Relaxed structures from a DFT study of Au on Zr's site in PbZrO3 (Pbam)

They can include metastable forms and reference structures, such as a clean host or a free molecule. Learned potentials proposed many of the starting structures, and made any amorphous part.

A periodic cell (AuO48Pb16Zr15, charge -1), relaxed in r2SCAN:
80
Lattice="-5.9157 0 8.2202 5.9157 0 8.2202 0 11.8259 0" pbc="T T T"
O 0.284 2.779 1.82
O -0.215 9.059 1.847
O 0.017 0.035 2.406
O -0.218 6.208 2.744
Pb -1.514 4.637 3.949
Pb 1.161 1.496 3.973
Pb 1.556 7.195 4.032
O -1.308 1.776 4.096
O 1.412 4.153 4.056
O 1.323 10.008 4.107
Pb -1.152 10.439 4.131
O -1.853 7.925 4.178
O 0.079 0.044 5.794
O -2.941 5.85 5.782
O 2.912 5.923 5.939
O -0.016 5.963 5.909
O 3.048 11.76 6.013
Zr -1.516 1.488 6.137
Zr 1.44 4.44 6.115
Zr 1.555 10.365 6.134
O -2.818 11.692 6.052
Zr -1.489 7.398 6.166
Zr -4.354 10.368 6.191
O 0.108 2.88 6.428
O -2.904 2.951 6.43
O 3.064 3.032 6.378
O -0.211 9.012 6.391
O -3.247 8.652 6.489
O 2.816 8.773 6.484
Pb 1.275 1.526 8.103
Pb 4.192 4.413 8.095
Pb 1.749 7.447 8.146
O -1.115 1.073 8.203
O 4.724 1.157 8.218
Pb -4.682 1.608 8.204
Pb -1.711 4.402 8.178
O 1.71 4.712 8.198
O -1.806 7.029 8.213
Pb -1.213 10.29 8.178
Pb 4.71 10.337 8.152
O -4.728 10.655 8.228
O 1.162 10.696 8.212
O -4.15 4.68 8.266
O 4.16 7.031 8.267
Pb -4.209 7.348 8.289
O -3.113 8.746 10.031
O 2.708 8.772 9.973
O -0.148 8.904 9.998
O 0.471 2.6 10.095
O -2.236 3.171 10.077
O 3.248 3.179 10.077
Zr -1.443 1.36 10.241
Zr 4.38 1.487 10.254
Au -4.445 4.405 10.257
Zr 1.473 4.437 10.259
O -0.208 5.688 10.343
Zr -1.444 7.401 10.273
Zr 4.377 7.514 10.292
Zr -4.378 10.351 10.279
Zr 1.517 10.371 10.266
O -3.002 0.056 10.426
O 2.916 0.063 10.401
O -3.142 5.943 10.595
O 2.861 5.954 10.693
O -0.018 11.717 10.729
Pb -1.651 4.38 12.007
Pb 1.213 1.546 12.21
O -1.227 1.831 12.329
O 1.318 4.075 12.334
O -1.516 7.604 12.316
O 1.374 9.955 12.346
Pb 1.735 7.405 12.414
Pb -1.128 10.311 12.476
O 0.025 11.808 14.059
Zr -1.502 1.484 14.349
Zr 1.445 4.426 14.346
O 0.043 5.943 14.396
Zr -1.455 7.338 14.362
O -0.229 9.021 14.568
O 0.105 2.875 14.722

A periodic cell (AuO48Pb16Zr15, charge +1), relaxed in r2SCAN:
80
Lattice="-5.9157 0 8.2202 5.9157 0 8.2202 0 11.8259 0" pbc="T T T"
O 0.218 2.925 1.744
O -0.151 8.971 1.819
Zr -1.383 7.338 2.057
O 0.045 5.828 2.197
O 0.011 0.023 2.415
O 1.512 4.09 4.05
Pb 1.164 1.493 4.091
O -1.301 1.873 4.105
Pb -1.733 4.434 4.078
Pb 1.783 7.352 4.121
O -1.602 7.695 4.114
O 1.335 9.995 4.114
Pb -1.117 10.344 4.126
O 0.004 -0.001 5.806
O 2.934 5.919 5.781
O -2.964 5.904 5.865
O -2.946 0.003 5.997
O 2.987 11.819 6.026
O -0.006 5.896 6.06
Zr -1.527 1.474 6.162
Zr 4.393 1.473 6.179
Zr 1.442 4.454 6.186
Zr -1.414 7.376 6.178
Zr -4.359 10.365 6.169
Zr 1.556 10.365 6.168
O 3.167 3.122 6.317
O 0.201 2.818 6.397
O -2.769 3.1 6.411
O -3.137 8.73 6.387
O 2.781 8.729 6.418
O -0.182 9.007 6.403
O -1.189 1.168 8.228
O 4.742 1.209 8.24
Pb -4.677 1.589 8.244
Pb 1.201 1.554 8.226
Pb -1.726 4.424 8.199
O 1.765 4.737 8.21
O -1.778 7.032 8.235
O 4.169 7.032 8.223
Pb -4.158 7.438 8.238
Pb 1.78 7.443 8.235
Pb -1.195 10.315 8.21
Pb 4.732 10.269 8.236
O -4.723 10.655 8.217
O 1.187 10.685 8.23
Pb 4.242 4.359 8.272
O -4.173 4.769 8.296
O 0.15 2.85 10.022
O -3.115 8.742 10.027
O 2.842 8.75 10.049
O -0.135 8.962 10.017
O -2.854 3.124 10.099
O 3.151 3.102 10.079
Zr 4.361 1.442 10.289
Zr -1.509 1.451 10.305
Au -4.392 4.435 10.286
Zr 1.425 4.454 10.28
Zr -1.396 7.412 10.272
Zr 1.552 10.346 10.286
Zr -4.356 10.364 10.281
O -2.959 0.023 10.427
O 2.95 0.021 10.435
O -0.019 5.9 10.411
O -0.02 0.004 10.632
O 2.967 5.915 10.622
O -3.021 5.876 10.661
O -1.302 1.85 12.336
O 1.592 4.096 12.344
Pb 1.849 7.379 12.346
O -1.66 7.693 12.314
O 1.325 9.984 12.325
Pb 1.164 1.461 12.378
Pb -1.767 4.451 12.382
Pb -1.146 10.369 12.394
O 0.001 11.82 14
O -0.029 5.875 14.234
Zr 1.44 4.447 14.364
Zr -1.424 7.366 14.381
O 0.218 2.806 14.615
O -0.195 9.004 14.593

A periodic cell (AuO48Pb16Zr15, charge -3), relaxed in r2SCAN:
80
Lattice="-5.9157 0 8.2202 5.9157 0 8.2202 0 11.8259 0" pbc="T T T"
O -0.287 9.148 1.815
O 0.322 2.5 1.946
Au 0.337 4.52 2.031
O 0.318 6.532 2.102
O -0.021 11.787 2.471
Pb 1.263 1.631 3.907
Pb 1.765 7.297 3.856
O -1.359 1.823 4.124
O -1.571 7.773 4.102
O 1.297 9.973 4.119
Pb -1.152 10.402 4.106
Pb -1.762 4.431 4.161
O 1.72 3.988 4.264
O -2.925 5.93 5.729
O 2.976 5.912 5.946
O -0.038 11.764 5.869
O -2.951 0.004 6.03
O -0.007 5.899 5.989
Zr 1.548 10.369 6.13
O 3.026 11.769 6.069
Zr -1.5 1.472 6.168
Zr 4.386 1.473 6.171
Zr 1.414 4.444 6.189
Zr -1.415 7.38 6.164
O -3.105 8.746 6.249
Zr -4.35 10.343 6.185
O 2.844 8.789 6.446
O -0.111 8.955 6.44
O 0.146 2.831 6.486
O -2.816 3.038 6.45
O 3.044 2.951 6.551
Pb 4.154 4.418 8.139
O -4.064 4.892 8.07
Pb 1.76 7.419 8.08
Pb -1.188 10.284 8.123
Pb 4.675 10.309 8.149
O -1.175 1.075 8.236
O 4.776 1.112 8.235
Pb -4.646 1.559 8.219
Pb 1.255 1.573 8.2
O 4.187 7.068 8.221
O -1.715 7.189 8.214
O -4.699 10.693 8.221
O 1.184 10.685 8.215
O 1.795 4.801 8.259
Pb -1.903 4.379 8.378
Pb -4.24 7.211 8.391
O 3.167 3.053 9.982
O 2.727 8.729 9.986
O -0.233 9.131 10.046
O 0.246 2.816 10.055
O -2.632 3.023 10.09
O -3.189 8.707 10.185
Zr -1.486 1.384 10.27
Zr 4.37 1.424 10.28
Zr 1.466 4.447 10.291
Zr -1.34 7.396 10.261
Zr 4.406 7.476 10.274
Zr -4.416 10.344 10.272
Zr 1.512 10.351 10.261
O -2.991 0.009 10.418
O 0.134 5.996 10.394
O 2.979 11.774 10.443
O -2.814 6.003 10.58
O 0.084 0.037 10.691
O 3.083 5.861 10.668
Pb -2.022 4.344 11.986
O 1.691 4.056 12.319
O -1.472 7.776 12.331
O 1.311 9.987 12.329
Pb 1.169 1.439 12.353
O -1.333 1.771 12.352
Pb -1.127 10.282 12.394
Pb 1.783 7.391 12.453
O 0.049 0.022 14.031
O 0.112 6.018 14.237
Zr -1.432 7.351 14.342
Zr 1.416 4.442 14.363
O -0.202 9.057 14.582
O 0.135 2.869 14.665

A periodic cell (AuO48Pb16Zr15, charge -2, atomic moments summing to 0.9 μB), relaxed in r2SCAN:
80
Lattice="-5.9157 0 8.2202 5.9157 0 8.2202 0 11.8259 0" pbc="T T T"
O -0.26 9.118 1.816
O 0.365 2.484 1.927
Au 0.508 4.484 2.035
O 0.328 6.49 2.124
O -0.01 11.797 2.488
Pb 1.236 1.582 3.925
Pb 1.787 7.316 3.877
O -1.355 1.851 4.117
O -1.588 7.752 4.111
O 1.309 9.974 4.119
Pb -1.145 10.401 4.116
O 1.567 4.068 4.163
Pb -1.792 4.469 4.194
O -2.92 5.893 5.794
O 2.975 5.906 5.931
O -0.033 11.783 5.85
O -2.944 0.005 6.024
O -0.014 5.903 6.016
Zr 1.551 10.372 6.133
O 3.017 11.783 6.069
Zr -1.499 1.486 6.164
Zr 4.387 1.472 6.158
Zr 1.402 4.462 6.171
Zr -1.418 7.388 6.18
O -3.118 8.734 6.248
Zr -4.349 10.345 6.184
O -0.118 8.964 6.437
O 0.149 2.845 6.474
O -2.824 3.048 6.462
O 3.062 3.005 6.48
O 2.85 8.797 6.456
Pb 4.13 4.401 8.132
Pb 1.765 7.425 8.088
Pb -1.189 10.293 8.141
Pb 4.685 10.303 8.142
O -1.162 1.087 8.229
O 4.772 1.122 8.226
Pb -4.636 1.531 8.189
Pb 1.242 1.578 8.195
O -4.209 4.824 8.162
O 1.8 4.789 8.242
O 4.188 7.052 8.22
O -1.714 7.201 8.224
O -4.699 10.69 8.221
O 1.183 10.69 8.214
Pb -1.96 4.39 8.398
Pb -4.225 7.243 8.406
O 3.188 3.055 9.97
O 2.735 8.725 9.986
O 0.25 2.829 10.056
O -2.636 3.024 10.102
O -0.227 9.127 10.051
O -3.19 8.703 10.182
Zr -1.486 1.388 10.269
Zr 4.375 1.419 10.27
Zr 1.483 4.447 10.289
Zr -1.324 7.389 10.268
Zr 4.404 7.476 10.278
Zr -4.406 10.346 10.276
Zr 1.517 10.353 10.26
O -2.985 0.007 10.417
O 0.138 5.98 10.403
O 2.985 11.78 10.453
O 3.123 5.833 10.648
O -2.817 6.004 10.552
O 0.085 0.034 10.685
Pb -2.071 4.358 11.979
Pb 1.171 1.429 12.34
O -1.322 1.778 12.344
O 1.711 4.058 12.327
O -1.481 7.772 12.331
O 1.321 9.98 12.33
Pb -1.125 10.28 12.385
Pb 1.791 7.407 12.489
O 0.051 0.024 14.038
O 0.103 6.007 14.217
Zr -1.428 7.348 14.344
Zr 1.402 4.437 14.368
O 0.132 2.867 14.644
O -0.2 9.051 14.578

A periodic cell (AuO48Pb16Zr15, atomic moments summing to 1 μB), relaxed in r2SCAN:
80
Lattice="-5.9157 0 8.2202 5.9157 0 8.2202 0 11.8259 0" pbc="T T T"
O 0.268 2.824 1.803
O -0.148 8.959 1.815
O -0.273 5.819 2.26
O -0.01 0.008 2.406
Pb -1.572 4.512 3.88
Pb 1.163 1.503 4.005
O -1.29 1.841 4.101
O 1.405 4.099 4.065
O -1.695 7.753 4.131
O 1.338 9.996 4.111
Pb 1.755 7.332 4.165
Pb -1.138 10.361 4.197
O 0.065 0.039 5.791
O -2.953 5.869 5.849
O 2.95 5.888 5.795
O 0.046 5.972 6.022
O -2.825 11.713 6.035
O 3.073 11.735 6.024
Zr -1.516 1.494 6.147
Zr 4.405 1.495 6.158
Zr 1.449 4.442 6.152
Zr -1.44 7.357 6.176
Zr -4.351 10.371 6.175
Zr 1.554 10.38 6.161
O 0.128 2.866 6.442
O 3.069 3.027 6.373
O -3.213 8.663 6.409
O 2.727 8.693 6.389
O -0.248 9.051 6.356
O -2.88 2.982 6.467
O -1.149 1.104 8.214
O 4.722 1.166 8.234
Pb -4.681 1.59 8.216
Pb 1.235 1.55 8.158
Pb -1.737 4.396 8.194
Pb 4.234 4.411 8.216
O 1.753 4.739 8.211
O -1.789 7.037 8.229
O 4.114 7.025 8.215
Pb 1.729 7.452 8.203
Pb -1.216 10.311 8.195
Pb 4.726 10.311 8.215
O -4.729 10.644 8.217
O 1.168 10.673 8.217
O -4.161 4.751 8.286
Pb -4.188 7.385 8.27
O 2.82 8.806 9.948
O -3.099 8.758 10.025
O -0.105 8.898 10.012
O 0.306 2.712 10.06
O -2.555 3.142 10.108
O 3.239 3.19 10.136
Zr -1.481 1.387 10.269
Zr 4.368 1.444 10.272
Au -4.427 4.434 10.284
Zr 1.427 4.46 10.273
Zr -1.428 7.42 10.267
Zr 4.426 7.436 10.281
Zr -4.378 10.346 10.281
Zr 1.527 10.35 10.29
O -2.999 0.042 10.414
O 2.897 0.074 10.416
O -0.193 5.742 10.407
O -3.108 5.932 10.648
O 2.826 5.986 10.668
O -0.025 11.754 10.673
Pb -1.703 4.424 12.134
Pb 1.172 1.501 12.258
O -1.262 1.836 12.329
O 1.415 4.082 12.34
O -1.662 7.67 12.316
O 1.375 9.97 12.337
Pb 1.776 7.363 12.462
Pb -1.144 10.345 12.484
O 0.051 0.013 14.027
Zr 1.449 4.419 14.349
O 0.044 5.948 14.308
Zr -1.44 7.338 14.382
O -0.254 9.036 14.553
O 0.131 2.861 14.704

A periodic cell (AuO96Pb32Zr31, charge -1), relaxed in r2SCAN:
160
Lattice="0 11.8259 -8.2202 0 -11.8259 -8.2202 -11.8314 0 -8.2202" pbc="T T T"
O -8.913 0.015 -22.43
Pb -10.685 1.487 -20.656
O -10.387 4.081 -20.597
O -10.501 -1.866 -20.539
O -11.816 -0.011 -18.849
O -5.913 -0.027 -18.814
O -8.814 -0.073 -18.629
Zr -10.414 -7.412 -18.49
Zr -10.292 -1.477 -18.485
Zr -7.446 1.464 -18.511
Zr -10.397 4.422 -18.522
O -6.146 -2.83 -18.256
O -8.77 3.021 -18.253
O -11.684 -9.008 -18.216
O -9.114 -3.154 -18.222
O -11.7 2.836 -18.21
O -5.774 2.843 -18.18
Pb -7.632 -7.439 -16.454
Pb -10.62 1.536 -16.46
Pb -7.675 4.385 -16.477
Pb -10.084 7.428 -16.472
Pb -10.619 -10.27 -16.447
O -10.098 -7.168 -16.388
O -7.737 -4.824 -16.429
Pb -10.091 -4.46 -16.394
Pb -7.141 -1.518 -16.448
O -10.664 -1.162 -16.43
O -4.765 -1.164 -16.416
O -7.117 1.108 -16.431
O -1.166 1.135 -16.415
Pb -4.714 1.526 -16.446
O -10.123 4.739 -16.446
O -7.714 7.01 -16.426
O -6.074 -2.927 -14.655
O -11.576 -9.072 -14.618
O -8.189 -8.69 -14.565
O -9.064 -3.112 -14.634
O -3.133 -3.083 -14.648
O -11.618 2.779 -14.627
O -5.704 2.759 -14.64
O -8.666 3.11 -14.592
O -2.76 3.097 -14.615
O -9.071 8.716 -14.631
Au -10.383 -7.45 -14.392
Zr -4.478 -7.403 -14.4
Zr -7.362 -4.445 -14.372
Zr -10.311 -1.486 -14.359
Zr -4.394 -1.484 -14.368
Zr -7.464 1.447 -14.386
Zr -1.568 1.453 -14.374
Zr -10.429 4.438 -14.38
Zr -4.498 4.434 -14.355
Zr -7.365 7.361 -14.385
Zr -10.301 10.337 -14.383
O -6.099 -6.116 -14.261
O -6.001 5.828 -14.264
O -8.902 0.003 -14.209
O -2.993 0.012 -14.233
O -9.064 -5.919 -14.034
O -3.023 -5.899 -13.987
O -5.962 -0.061 -13.988
O -11.824 0.015 -14.008
O -0.023 -0.03 -14.003
O -8.932 5.905 -13.992
O -3.024 5.922 -13.952
Pb -7.665 -7.486 -12.609
Pb -4.716 -10.321 -12.405
Pb -1.786 -7.371 -12.375
Pb -10.303 -4.637 -12.411
Pb -4.774 1.493 -12.359
Pb -7.708 4.42 -12.367
Pb -1.539 4.628 -12.442
O -7.176 -10.016 -12.314
O -4.325 -7.765 -12.314
O -7.477 -4.183 -12.348
O -1.653 -4.106 -12.314
O -4.589 -1.881 -12.327
O -10.534 -1.824 -12.318
Pb -7.09 -1.474 -12.264
Pb -1.141 -1.483 -12.281
Pb -10.662 1.442 -12.34
O -7.218 1.837 -12.329
O -1.298 1.8 -12.334
O -4.483 4.044 -12.33
O -10.27 4.059 -12.311
Pb -10.051 7.371 -12.296
Pb -4.177 7.386 -12.292
O -7.584 7.701 -12.312
O -4.562 9.957 -12.298
Pb -4.127 -4.45 -12.245
Pb -7.068 10.316 -12.24
O -5.907 -0.03 -10.687
O -2.957 5.878 -10.683
O -8.943 -5.914 -10.568
O -2.955 -5.943 -10.634
O -11.797 0.025 -10.608
O -8.896 5.869 -10.604
O -0.046 5.912 -10.509
O -0.004 -5.928 -10.397
O -8.822 -0.06 -10.448
O -2.924 -0.053 -10.413
O -5.915 5.902 -10.378
Zr -1.532 -10.366 -10.263
Zr -4.503 -7.394 -10.266
O -5.884 -5.89 -10.337
Zr -7.398 -4.505 -10.323
Zr -10.291 -1.485 -10.281
Zr -4.381 -1.48 -10.273
Zr -7.44 1.456 -10.267
Zr -1.528 1.477 -10.299
Zr -4.476 4.421 -10.311
Zr -7.356 7.342 -10.26
Zr -1.479 7.391 -10.259
Zr -4.381 10.365 -10.255
Zr -1.427 -4.469 -10.25
O -3.199 -3.159 -10.051
O -2.795 -8.764 -9.979
O -6.139 -2.839 -10.044
O -0.225 -2.818 -10.045
O -5.742 2.797 -10
O -8.727 3.026 -10.047
O -2.836 3.017 -9.984
O -0.214 9.005 -10.033
O -9.02 -3.06 -9.947
O -3.203 8.701 -9.919
Pb -7.161 -1.619 -8.272
Pb -4.616 1.511 -8.28
Pb -1.734 4.372 -8.256
Pb -1.747 -7.46 -8.222
O -4.128 -7.048 -8.206
O -1.782 -4.789 -8.192
Pb -4.246 -4.435 -8.247
Pb -1.211 -1.481 -8.24
O -10.651 -1.155 -8.211
O -4.745 -1.163 -8.222
O -7.049 1.069 -8.228
O -1.191 1.11 -8.217
O -4.15 4.735 -8.211
O -1.79 7.008 -8.207
Pb -4.207 7.435 -8.181
Pb -1.208 10.305 -8.207
O -3.246 -3.108 -6.415
O -6.115 -2.864 -6.401
O -0.238 -2.766 -6.37
O -2.679 3.148 -6.362
O -0.186 8.971 -6.397
O -5.485 2.626 -6.329
Zr -4.405 -1.474 -6.161
Zr -7.372 1.339 -6.19
Zr -1.521 1.455 -6.161
Zr -1.443 7.378 -6.153
Zr -1.532 -4.344 -6.147
O -2.984 0.013 -6.024
O -0.085 5.84 -5.98
O -5.909 -0.081 -5.694
O -0.214 -5.645 -5.487
Pb -1.188 -1.441 -4.07
O -1.333 1.818 -4.092
O -1.828 -3.909 -4.039
O -2.901 -0.069 -2.152

A periodic cell (AuO96Pb32Zr31, charge +1), relaxed in r2SCAN:
160
Lattice="0 11.8259 -8.2202 0 -11.8259 -8.2202 -11.8314 0 -8.2202" pbc="T T T"
O -8.87 0.013 -22.436
O -11.81 0.043 -22.232
O -10.509 -1.847 -20.551
Pb -10.666 1.493 -20.56
O -10.33 4.096 -20.618
O -11.824 0.005 -18.882
O -5.922 0.006 -18.876
O -8.861 -0.004 -18.648
O -11.829 5.918 -18.636
Zr -10.413 -7.385 -18.514
Zr -10.293 -1.462 -18.494
Zr -7.451 1.473 -18.503
Zr -10.414 4.452 -18.493
O -11.634 -9.01 -18.251
O -6.117 -2.805 -18.253
O -11.631 2.812 -18.269
O -5.717 2.816 -18.253
O -8.676 3.126 -18.331
O -9.067 -3.097 -18.244
Pb -7.634 -7.4 -16.464
Pb -7.132 -1.496 -16.452
O -10.08 4.749 -16.458
Pb -10.594 -10.244 -16.425
O -10.088 -7.054 -16.367
O -7.696 -4.801 -16.431
Pb -10.1 -4.395 -16.43
O -10.651 -1.13 -16.439
O -4.746 -1.132 -16.437
O -7.106 1.157 -16.443
Pb -10.627 1.528 -16.437
Pb -4.701 1.542 -16.443
Pb -7.657 4.394 -16.44
O -7.697 7.035 -16.443
Pb -10.093 7.461 -16.432
O -11.602 -8.909 -14.705
O -8.77 -8.683 -14.568
O -9.056 -3.1 -14.646
O -3.148 -3.079 -14.629
O -6.101 -2.831 -14.633
O -11.642 2.811 -14.617
O -5.721 2.818 -14.63
O -8.682 3.111 -14.612
O -2.75 3.105 -14.612
O -9.058 8.74 -14.629
Zr -7.435 -10.369 -14.365
Au -10.315 -7.384 -14.38
Zr -4.507 -7.368 -14.38
Zr -7.326 -4.405 -14.394
Zr -10.289 -1.473 -14.38
Zr -4.381 -1.46 -14.379
Zr -7.456 1.475 -14.378
Zr -1.551 1.45 -14.372
Zr -10.416 4.448 -14.383
Zr -4.484 4.444 -14.382
Zr -7.336 7.377 -14.385
Zr -10.291 10.371 -14.384
O -11.798 -6.004 -14.237
O -5.954 -5.923 -14.228
O -8.876 0.003 -14.226
O -2.965 0.026 -14.232
O -5.918 5.908 -14.234
O -8.951 -5.945 -13.992
O -2.973 -5.901 -14.003
O -5.931 -0.003 -13.997
O -8.88 5.912 -14.015
O -2.942 5.912 -14.013
Pb -1.736 4.436 -12.355
Pb -4.739 -10.352 -12.304
O -7.218 -9.962 -12.332
O -4.297 -7.756 -12.33
Pb -7.67 -7.363 -12.286
Pb -1.811 -7.385 -12.331
Pb -10.075 -4.47 -12.314
Pb -4.116 -4.441 -12.326
O -7.595 -4.135 -12.348
O -1.629 -4.067 -12.328
O -10.509 -1.846 -12.33
O -4.588 -1.823 -12.328
Pb -1.143 -1.483 -12.312
Pb -7.071 -1.437 -12.305
Pb -10.686 1.453 -12.34
Pb -4.767 1.487 -12.318
O -7.239 1.86 -12.325
O -1.312 1.862 -12.336
O -10.234 4.099 -12.316
O -4.296 4.08 -12.33
Pb -7.701 4.455 -12.334
Pb -10.034 7.393 -12.327
Pb -4.086 7.372 -12.341
O -7.56 7.726 -12.325
O -4.598 10.008 -12.334
Pb -7.067 10.346 -12.323
O -8.891 -5.922 -10.658
O -2.974 -5.895 -10.666
O -5.927 0.004 -10.642
O -8.881 5.903 -10.591
O -2.96 5.921 -10.649
O -8.868 -0.002 -10.454
O -5.948 -5.941 -10.44
O -0.006 -5.918 -10.415
O -2.955 0.001 -10.429
O -5.933 5.901 -10.406
Zr -1.531 -10.354 -10.27
Zr -4.48 -7.377 -10.261
Zr -7.346 -4.445 -10.28
Zr -1.422 -4.448 -10.277
Zr -10.291 -1.463 -10.276
Zr -4.372 -1.465 -10.275
Zr -7.462 1.479 -10.27
Zr -1.532 1.466 -10.278
Zr -4.48 4.452 -10.286
Zr -7.339 7.388 -10.27
Zr -1.422 7.378 -10.272
Zr -4.377 10.364 -10.274
O -6.116 -2.821 -10.053
O -2.757 -8.723 -10.043
O -9.071 -3.104 -10.029
O -3.148 -3.094 -10.023
O -0.198 -2.81 -10.036
O -5.73 2.825 -10.023
O -8.692 3.113 -10.023
O -2.771 3.087 -10.017
O -3.149 8.735 -10.048
O -0.193 9.011 -10.026
O -1.158 -10.642 -8.202
Pb -1.674 -7.465 -8.185
O -4.135 -7.049 -8.216
O -1.765 -4.785 -8.217
Pb -4.15 -4.399 -8.209
Pb -7.117 -1.529 -8.219
Pb -1.206 -1.54 -8.208
O -4.739 -1.15 -8.216
O -10.641 -1.145 -8.22
O -1.172 1.144 -8.22
O -7.132 1.17 -8.21
Pb -4.713 1.55 -8.22
Pb -1.754 4.38 -8.211
O -4.141 4.784 -8.216
O -1.785 7.059 -8.217
Pb -4.166 7.445 -8.223
Pb -1.198 10.299 -8.228
O -3.106 -3.104 -6.388
O -0.161 -2.858 -6.424
O -6.1 -2.821 -6.402
O -5.774 2.854 -6.432
O -2.786 3.088 -6.407
O -0.194 9.023 -6.406
Zr -1.385 -4.483 -6.167
Zr -4.365 -1.48 -6.163
Zr -1.544 1.464 -6.162
Zr -1.425 7.387 -6.161
O -2.969 0.001 -6.016
O -0.002 5.92 -6.019
O -5.942 0.019 -5.803
O -0.01 -0.018 -5.785
O -1.594 -4.105 -4.118
Pb -1.151 -1.48 -4.102
O -1.331 1.834 -4.108
O -0.004 -0.006 -2.438
O -2.965 0.014 -2.189

A periodic cell (AuO96Pb32Zr31, charge -3), relaxed in r2SCAN:
160
Lattice="0 11.8259 -8.2202 0 -11.8259 -8.2202 -11.8314 0 -8.2202" pbc="T T T"
O -8.928 0.012 -22.491
Pb -10.574 1.649 -20.746
O -10.555 -1.812 -20.563
O -10.119 3.934 -20.376
O -5.885 0.005 -18.845
O -11.807 -5.88 -18.724
O -8.829 -0.056 -18.573
Zr -10.403 -7.373 -18.539
Zr -10.291 -1.481 -18.496
Zr -7.47 1.467 -18.491
Zr -10.395 4.463 -18.46
O -9.052 -3.093 -18.447
O -6.116 -2.785 -18.317
O -11.683 -8.949 -18.234
O -5.775 2.839 -18.231
O -11.7 2.861 -18.132
O -8.757 2.986 -18.039
O -9.991 -6.897 -16.614
O -7.657 -4.633 -16.453
Pb -7.138 -1.519 -16.494
Pb -4.709 1.525 -16.454
Pb -10.583 1.559 -16.46
Pb -10.046 7.447 -16.471
Pb -10.581 -10.263 -16.437
O -10.648 -1.182 -16.437
O -4.732 -1.149 -16.449
O -7.057 1.074 -16.423
O -1.201 1.175 -16.445
Pb -7.657 4.381 -16.444
O -10.03 4.83 -16.392
O -7.662 7.091 -16.432
Pb -7.844 -7.431 -16.275
Pb -10.177 -4.592 -16.275
O -5.731 2.84 -14.65
O -11.648 2.854 -14.676
O -8.686 3.065 -14.678
O -8.554 -8.812 -14.591
O -3.162 -3.116 -14.624
O -6.144 -2.708 -14.623
O -2.771 3.083 -14.647
O -9.058 8.735 -14.62
O -11.527 -9.337 -14.499
O -9.107 -3.107 -14.475
Zr -4.485 -7.396 -14.398
Au -11.516 -7.314 -14.404
Zr -7.278 -4.43 -14.391
Zr -10.314 -1.465 -14.394
Zr -4.399 -1.487 -14.386
Zr -1.578 1.424 -14.39
Zr -7.442 1.459 -14.38
Zr -4.466 4.443 -14.388
Zr -10.397 4.455 -14.376
Zr -7.314 7.383 -14.394
Zr -10.321 10.35 -14.388
O -5.801 -5.833 -14.296
O -11.55 -5.298 -14.326
O -8.87 -0.004 -14.229
O -3.009 -0.003 -14.214
O -11.826 5.905 -14.205
O -5.863 5.939 -14.232
O -8.75 -5.814 -14.058
O -0.124 -0.136 -14.072
O -2.929 -5.942 -14.006
O -5.894 0.025 -13.978
O -11.785 0.078 -13.975
O -8.822 5.901 -13.997
O -2.903 5.904 -14.01
Pb -7.948 -7.489 -12.671
Pb -10.084 -4.535 -12.585
Pb -7.1 -1.49 -12.361
O -10.137 4.039 -12.361
Pb -7.685 4.485 -12.353
O -7.458 7.782 -12.36
Pb -4.782 -10.339 -12.34
O -7.285 -10.078 -12.314
O -4.288 -7.727 -12.334
Pb -1.796 -7.36 -12.347
Pb -4.131 -4.458 -12.334
O -1.63 -4.08 -12.344
O -7.367 -4.04 -12.327
O -4.607 -1.871 -12.33
O -10.548 -1.818 -12.323
Pb -1.152 -1.42 -12.289
Pb -10.64 1.433 -12.323
Pb -4.764 1.446 -12.304
O -7.254 1.832 -12.333
O -1.34 1.836 -12.331
O -4.295 4.095 -12.332
Pb -1.792 4.399 -12.282
Pb -4.174 7.34 -12.252
Pb -10.012 7.43 -12.3
O -4.575 9.959 -12.333
Pb -7.066 10.301 -12.239
O -8.819 5.916 -10.778
O -5.92 -0.015 -10.68
O -2.927 -5.944 -10.644
O -11.813 0.036 -10.647
O -0.053 -0.046 -10.575
O -2.988 5.938 -10.621
O -8.866 -5.909 -10.545
O -5.879 5.953 -10.472
O -5.814 -5.821 -10.354
O -8.873 0.001 -10.446
O -2.988 0.029 -10.429
O -0.053 5.872 -10.432
Zr -1.532 -10.348 -10.283
Zr -4.518 -7.388 -10.298
Zr -7.364 -4.485 -10.329
Zr -1.413 -4.433 -10.292
Zr -10.294 -1.478 -10.291
Zr -4.396 -1.465 -10.281
Zr -7.461 1.477 -10.279
Zr -1.497 1.463 -10.284
Zr -4.513 4.44 -10.273
Zr -7.364 7.381 -10.268
Zr -1.413 7.389 -10.284
Zr -4.355 10.369 -10.286
O -2.837 -8.778 -10.06
O -3.16 -3.107 -10.055
O -0.195 -2.823 -10.058
O -5.712 2.791 -10.074
O -8.973 -3.005 -9.968
O -6.073 -2.832 -9.96
O -8.714 3.059 -10.005
O -2.774 3.095 -10.03
O -3.152 8.722 -10.028
O -0.17 8.997 -9.994
Pb -1.768 -7.4 -8.296
Pb -4.263 -4.407 -8.319
Pb -7.167 -1.61 -8.277
Pb -1.228 -1.466 -8.277
Pb -4.672 1.515 -8.252
O -4.156 -7.043 -8.229
O -1.761 -4.785 -8.237
O -10.654 -1.104 -8.229
O -4.714 -1.079 -8.229
O -7.055 1.114 -8.238
O -1.221 1.115 -8.203
Pb -1.714 4.364 -8.25
O -4.143 4.759 -8.229
O -1.787 7.038 -8.224
Pb -4.154 7.402 -8.235
Pb -1.178 10.313 -8.195
O -3.186 -3.072 -6.484
O -6.085 -2.816 -6.467
O -0.151 8.939 -6.483
O -2.747 3.107 -6.408
O -0.33 -2.629 -6.341
O -5.654 2.755 -6.345
Zr -1.54 -4.34 -6.179
Zr -4.399 -1.454 -6.176
Zr -7.417 1.379 -6.189
Zr -1.522 1.48 -6.159
Zr -1.416 7.368 -6.164
O -2.934 -0.008 -5.992
O -5.88 -0.018 -5.747
Pb -1.158 -1.452 -4.161
O -1.654 -4.054 -4.101
O -1.317 1.862 -4.109
O -2.937 -0.007 -2.215
